Relaxed structures: ScAl5N6

One point defect at a time was put into ScAl5N6: N vacancy (site 1 of 4); N vacancy (site 2 of 4); Al vacancy (site 3 of 3). The perfect cell has 24 atoms. Its lattice was held, and the atoms relaxed.

A neutral N vacancy (site 1 of 4) in ScAl5N6 (R3), 24-atom cell, spin-polarized, relaxed in LDA (VASP):
23
Lattice="-3.7656 -2.921 2.7515 0 0 -5.503 4.7859 -8.7616 2.7515" pbc="T T T"
Al 3.298 -6.844 -2.751
N 2.136 -5.346 -2.751
Al 0.208 -2.86 -2.751
N -0.984 -1.323 -2.751
N 1.021 -9.339 -1.034
N 3.791 -7.191 -0.99
Al 1.721 -4.905 -0.951
N 0.48 -3.47 -1.016
Al -0.744 -6.817 -0.85
Al -3.699 -2.913 -0.94
Al -1.241 -1.007 -0.856
N -1.91 -5.324 -0.731
Sc 2.146 -7.95 0
N 0.865 -6.299 0
Al -1.038 -3.846 0
N -0.519 -4.245 1.747
Al 0.557 -5.808 1.801
Al -2.527 -2.005 1.796
N 2.376 -8.288 2.024
Al 0.723 -8.708 2.751
N -0.477 -7.161 2.751
Sc -2.158 -4.993 2.751
N -3.418 -3.37 2.751

A neutral N vacancy (site 2 of 4) in ScAl5N6 (R3), 24-atom cell, spin-polarized, relaxed in LDA (VASP):
23
Lattice="-3.7656 -2.921 2.7515 0 0 -5.503 4.7859 -8.7616 2.7515" pbc="T T T"
N 2.172 -5.349 -2.771
Al 0.224 -2.879 -2.76
Al 3.351 -6.837 -2.743
N -0.992 -1.334 -2.74
Al 1.743 -4.909 -0.973
N 0.497 -3.478 -1.027
N 3.748 -7.174 -0.926
Al -0.726 -6.823 -0.879
N -1.903 -5.341 -0.749
Sc 2.068 -7.99 -0.057
N 0.862 -6.28 -0.018
Al -0.987 -3.912 -0.001
N -2.168 -2.419 0.03
Al 1.052 -11.655 1.835
Al 0.582 -5.811 1.787
N -0.504 -4.261 1.752
Al -2.554 -2.007 1.844
Al 3.505 -9.751 1.903
N 2.39 -8.235 1.984
N -0.483 -7.131 2.719
Sc -2.144 -5.013 2.743
Al 0.738 -8.669 2.789
N -3.45 -3.384 2.775
